Relaxed structures: Hf2TiC3

In Hf2TiC3, one C atom in 15 (next to 5 Hf and 1 Ti) was replaced by B or N. All runs used one cell of 30 atoms, in which the atoms and the lattice relaxed.

Hf2TiC3 (I4/mmm), relaxed in r2SCAN+D3(BJ):
{"group": "I4/mmm", "cell": {"a": 3.212, "c": 13.57}, "sites": [["C", "2a", 0, 0, 0], ["C", "4e", 0, 0, 0.3373], ["Hf", "4e", 0, 0, 0.164], ["Ti", "2b", 0, 0, 0.5]]}

B substituting for C (next to 5 Hf and 1 Ti) in Hf2TiC3 (I4/mmm), 1 in 15, relaxed in r2SCAN:
{"group": "I4", "cell": {"a": 7.227, "c": 13.632}, "sites": [["B", "2a", 0, 0, 0.8625], ["C", "2a", 0, 0, 0.2], ["C", "2a", 0, 0, 0.5376], ["C", "8c", 0.0988, 0.7001, 0.3628], ["C", "8c", 0.1002, 0.6992, 0.6998], ["C", "8c", 0.1003, 0.6992, 0.0381], ["Hf", "2a", 0, 0, 0.0383], ["Hf", "2a", 0, 0, 0.3638], ["Hf", "8c", 0.1008, 0.6996, 0.5362], ["Hf", "8c", 0.102, 0.6952, 0.8638], ["Ti", "2a", 0, 0, 0.6971], ["Ti", "8c", 0.1008, 0.6992, 0.1995]]}

B substituting for C (next to 5 Hf and 1 Ti) in Hf2TiC3 (I4/mmm), 1 in 15, relaxed in PBEsol:
{"group": "I4", "cell": {"a": 7.171, "c": 13.532}, "sites": [["B", "2a", 0, 0, 0.8625], ["C", "2a", 0, 0, 0.2], ["C", "2a", 0, 0, 0.5375], ["C", "8c", 0.099, 0.7, 0.3628], ["C", "8c", 0.1001, 0.6994, 0.6998], ["C", "8c", 0.1002, 0.6993, 0.0379], ["Hf", "2a", 0, 0, 0.0383], ["Hf", "2a", 0, 0, 0.3641], ["Hf", "8c", 0.1008, 0.6996, 0.5359], ["Hf", "8c", 0.1021, 0.695, 0.8642], ["Ti", "2a", 0, 0, 0.6968], ["Ti", "8c", 0.101, 0.6991, 0.1996]]}

B substituting for C (next to 5 Hf and 1 Ti) in Hf2TiC3 (I4/mmm), 1 in 15, relaxed in r2SCAN+D3(BJ):
{"group": "I4", "cell": {"a": 7.202, "c": 13.586}, "sites": [["B", "2a", 0, 0, 0.4625], ["C", "2a", 0, 0, 0.1376], ["C", "2a", 0, 0, 0.8], ["C", "8c", 0.0988, 0.7001, 0.9628], ["C", "8c", 0.1002, 0.6993, 0.2998], ["C", "8c", 0.1003, 0.6993, 0.6381], ["Hf", "2a", 0, 0, 0.6382], ["Hf", "2a", 0, 0, 0.9638], ["Hf", "8c", 0.1008, 0.6996, 0.1361], ["Hf", "8c", 0.102, 0.6953, 0.4639], ["Ti", "2a", 0, 0, 0.2971], ["Ti", "8c", 0.1008, 0.6992, 0.7995]]}

N substituting for C (next to 5 Hf and 1 Ti) in Hf2TiC3 (I4/mmm), 1 in 15, relaxed in r2SCAN:
{"group": "I4", "cell": {"a": 7.193, "c": 13.608}, "sites": [["C", "2a", 0, 0, 0.2001], ["C", "2a", 0, 0, 0.5381], ["C", "8c", 0.0993, 0.7014, 0.7002], ["C", "8c", 0.0997, 0.7007, 0.0367], ["C", "8c", 0.1007, 0.6994, 0.3626], ["Hf", "2a", 0, 0, 0.0375], ["Hf", "2a", 0, 0, 0.3638], ["Hf", "8c", 0.0999, 0.7007, 0.864], ["Hf", "8c", 0.1, 0.6997, 0.5359], ["N", "2a", 0, 0, 0.8636], ["Ti", "2a", 0, 0, 0.6977], ["Ti", "8c", 0.1009, 0.6998, 0.2004]]}

N substituting for C (next to 5 Hf and 1 Ti) in Hf2TiC3 (I4/mmm), 1 in 15, relaxed in PBEsol:
{"group": "I4", "cell": {"a": 7.141, "c": 13.506}, "sites": [["C", "2a", 0, 0, 0.2001], ["C", "2a", 0, 0, 0.538], ["C", "8c", 0.0994, 0.7011, 0.7002], ["C", "8c", 0.0997, 0.7007, 0.0369], ["C", "8c", 0.1005, 0.6995, 0.3626], ["Hf", "2a", 0, 0, 0.0369], ["Hf", "2a", 0, 0, 0.3641], ["Hf", "8c", 0.0998, 0.701, 0.8642], ["Hf", "8c", 0.0999, 0.6998, 0.5356], ["N", "2a", 0, 0, 0.8634], ["Ti", "2a", 0, 0, 0.6983], ["Ti", "8c", 0.1005, 0.6999, 0.2004]]}

N substituting for C (next to 5 Hf and 1 Ti) in Hf2TiC3 (I4/mmm), 1 in 15, relaxed in r2SCAN+D3(BJ):
{"group": "I4", "cell": {"a": 7.169, "c": 13.561}, "sites": [["C", "2a", 0, 0, 0.2001], ["C", "2a", 0, 0, 0.5381], ["C", "8c", 0.0993, 0.7014, 0.7002], ["C", "8c", 0.0997, 0.7007, 0.0367], ["C", "8c", 0.1006, 0.6994, 0.3626], ["Hf", "2a", 0, 0, 0.0373], ["Hf", "2a", 0, 0, 0.3639], ["Hf", "8c", 0.0999, 0.7007, 0.864], ["Hf", "8c", 0.1, 0.6997, 0.5358], ["N", "2a", 0, 0, 0.8635], ["Ti", "2a", 0, 0, 0.6979], ["Ti", "8c", 0.1008, 0.6998, 0.2004]]}
